Relaxed structures: NaICl2

Films of NaICl2 were cut with (10-10) or (11-20) faces. Each has the bulk's composition, and bare surfaces. Indices refer to the conventional cell of the ordered crystal (P63/mmc). The in-plane lattice was held at the bulk's, and all atoms relaxed.

The (10-10) surface of NaICl2 (P63/mmc), 15.2 Å film, relaxed in HSE06:
32
Lattice="4.4431 0 0 0 15.5058 0 0 0 26.9054" pbc="T T F"
I 0 3.876 6.446
Cl 0 1.316 6.473
Cl 0 6.437 6.473
Na 2.222 0.304 7.773
Na 2.222 7.449 7.773
Cl 0 9.069 8.895
I 0 11.629 8.87
Cl 0 14.19 8.895
Cl 2.222 1.323 10.368
I 2.222 3.876 10.359
Cl 2.222 6.429 10.368
Na 0 7.82 11.532
Na 0 15.438 11.532
Cl 2.222 9.076 12.81
I 2.222 11.629 12.795
Cl 2.222 14.182 12.81
Cl 0 1.323 14.095
I 0 3.876 14.111
Cl 0 6.43 14.095
Na 2.222 0.067 15.373
Na 2.222 7.685 15.373
Cl 0 9.076 16.538
I 0 11.629 16.547
Cl 0 14.182 16.538
Cl 2.222 1.316 18.01
I 2.222 3.876 18.035
Cl 2.222 6.437 18.01
Na 0 8.057 19.133
Na 0 15.202 19.133
Cl 2.222 9.069 20.432
Cl 2.222 14.19 20.432
I 2.222 11.629 20.459

The (10-10) surface of NaICl2 (P63/mmc), 15.2 Å film, relaxed in PBEsol:
32
Lattice="4.3789 0 0 0 15.3759 0 0 0 26.9054" pbc="T T F"
Cl 0 1.282 6.512
I 0 3.844 6.511
Cl 0 6.406 6.512
Na 2.189 0.3 7.812
Na 2.189 7.388 7.812
Cl 0 8.966 8.936
I 0 11.532 8.93
Cl 0 14.097 8.936
Cl 2.189 1.289 10.392
I 2.189 3.844 10.381
Cl 2.189 6.399 10.392
Na 0 7.768 11.54
Na 0 15.296 11.54
Cl 2.189 8.976 12.832
I 2.189 11.532 12.817
Cl 2.189 14.088 12.832
Cl 0 1.288 14.074
I 0 3.844 14.089
Cl 0 6.4 14.074
Na 2.189 0.08 15.366
Na 2.189 7.608 15.366
Cl 0 8.976 16.514
I 0 11.532 16.524
Cl 0 14.087 16.514
Cl 2.189 1.278 17.969
I 2.189 3.844 17.975
Cl 2.189 6.409 17.969
Na 0 7.988 19.093
Na 0 15.076 19.093
Cl 2.189 8.97 20.393
I 2.189 11.532 20.394
Cl 2.189 14.094 20.393

The (10-10) surface of NaICl2 (P63/mmc), 15.2 Å film, relaxed in r2SCAN:
32
Lattice="4.3608 0 0 0 15.5874 0 0 0 26.9054" pbc="T T F"
Cl 0 1.316 6.545
I 0 3.897 6.522
Cl 0 6.478 6.545
Na 2.18 0.279 7.833
Na 2.18 7.514 7.833
I 0 11.691 8.94
Cl 0 9.107 8.963
Cl 0 14.274 8.963
Cl 2.18 1.324 10.397
I 2.18 3.897 10.38
Cl 2.18 6.47 10.397
Na 0 7.855 11.553
Na 0 15.527 11.553
Cl 2.18 9.117 12.827
I 2.18 11.691 12.806
Cl 2.18 14.265 12.827
Cl 0 1.323 14.079
I 0 3.897 14.099
Cl 0 6.471 14.079
Na 2.18 0.061 15.352
Na 2.18 7.733 15.352
Cl 0 9.117 16.508
I 0 11.691 16.526
Cl 0 14.264 16.508
Cl 2.18 1.313 17.942
Cl 2.18 6.481 17.942
I 2.18 3.897 17.965
Na 0 8.073 19.072
Na 0 15.308 19.072
Cl 2.18 9.11 20.36
I 2.18 11.691 20.384
Cl 2.18 14.271 20.36

The (11-20) surface of NaICl2 (P63/mmc), 10.9 Å film, relaxed in HSE06:
40
Lattice="15.5058 0 0 0 7.6957 0 0 0 21.7581" pbc="T T F"
Cl 9.068 1.478 6.401
I 11.629 1.497 6.381
Cl 14.191 1.478 6.401
Cl 1.315 6.218 6.401
I 3.876 6.199 6.381
Cl 6.438 6.218 6.401
Na 0 3.848 6.706
Na 7.753 3.848 6.706
Na 0 0 8.535
Na 7.753 0 8.535
Cl 1.328 2.503 8.716
I 3.876 2.504 8.685
Cl 6.425 2.503 8.716
Cl 9.081 5.193 8.716
I 11.629 5.192 8.685
Cl 14.178 5.193 8.716
Cl 9.071 1.286 10.879
I 11.629 1.303 10.879
Cl 14.187 1.286 10.879
Na 0 3.848 10.879
Na 7.753 3.848 10.879
Cl 1.318 6.41 10.879
I 3.876 6.393 10.879
Cl 6.434 6.41 10.879
Cl 1.328 2.503 13.042
Cl 6.425 2.503 13.042
Cl 9.081 5.193 13.042
Cl 14.178 5.193 13.042
I 3.876 2.504 13.074
I 11.629 5.192 13.074
Na 0 0 13.223
Na 7.753 0 13.223
Na 0 3.848 15.052
Na 7.753 3.848 15.052
Cl 9.068 1.478 15.357
I 11.629 1.497 15.377
Cl 14.191 1.478 15.357
Cl 1.315 6.218 15.357
I 3.876 6.199 15.377
Cl 6.438 6.218 15.357

The (11-20) surface of NaICl2 (P63/mmc), 10.9 Å film, relaxed in PBEsol:
40
Lattice="15.3759 0 0 0 7.5845 0 0 0 21.7581" pbc="T T F"
Cl 8.968 1.42 6.47
I 11.532 1.449 6.471
Cl 14.095 1.42 6.47
I 3.844 6.135 6.471
Cl 1.28 6.164 6.47
Cl 6.408 6.164 6.47
Na 0 3.792 6.72
Na 7.688 3.792 6.72
Na 0 0 8.588
Na 7.688 0 8.588
Cl 1.294 2.479 8.747
I 3.844 2.482 8.723
Cl 6.394 2.479 8.747
Cl 8.982 5.106 8.747
I 11.532 5.102 8.723
Cl 14.082 5.106 8.747
Cl 8.971 1.253 10.879
I 11.532 1.271 10.879
Cl 14.093 1.253 10.879
Na 0 3.792 10.879
Na 7.688 3.792 10.879
Cl 1.283 6.331 10.879
I 3.844 6.314 10.879
Cl 6.405 6.331 10.879
Cl 1.294 2.479 13.012
I 3.844 2.482 13.035
Cl 6.394 2.479 13.012
Cl 8.982 5.106 13.012
I 11.532 5.102 13.035
Cl 14.082 5.106 13.012
Na 0 0 13.17
Na 7.688 0 13.17
Na 0 3.792 15.038
Na 7.688 3.792 15.038
Cl 8.968 1.42 15.288
I 11.532 1.449 15.287
Cl 14.095 1.42 15.288
I 3.844 6.135 15.287
Cl 1.28 6.164 15.288
Cl 6.408 6.164 15.288

The (11-20) surface of NaICl2 (P63/mmc), 10.9 Å film, relaxed in r2SCAN:
40
Lattice="15.5874 0 0 0 7.5531 0 0 0 21.7581" pbc="T T F"
Cl 9.108 1.406 6.503
I 11.691 1.425 6.478
Cl 14.273 1.406 6.503
Cl 1.315 6.147 6.503
I 3.897 6.128 6.478
Cl 6.479 6.147 6.503
Na 0 3.777 6.737
Na 7.794 3.777 6.737
Na 0 0 8.608
Na 7.794 0 8.608
I 3.897 2.469 8.72
I 11.691 5.084 8.72
Cl 1.329 2.47 8.754
Cl 6.465 2.47 8.754
Cl 9.123 5.083 8.754
Cl 14.259 5.083 8.754
Cl 9.112 1.255 10.879
I 11.691 1.274 10.879
Cl 14.269 1.255 10.879
Na 0 3.777 10.879
Na 7.794 3.777 10.879
Cl 1.318 6.298 10.879
I 3.897 6.279 10.879
Cl 6.476 6.298 10.879
Cl 1.329 2.47 13.005
I 3.897 2.469 13.038
Cl 6.465 2.47 13.005
Cl 9.123 5.083 13.005
I 11.691 5.084 13.038
Cl 14.259 5.083 13.005
Na 0 0 13.15
Na 7.794 0 13.15
Na 0 3.777 15.022
Na 7.794 3.777 15.022
Cl 9.108 1.406 15.255
I 11.691 1.425 15.281
Cl 14.273 1.406 15.255
Cl 1.315 6.147 15.255
I 3.897 6.128 15.281
Cl 6.479 6.147 15.255
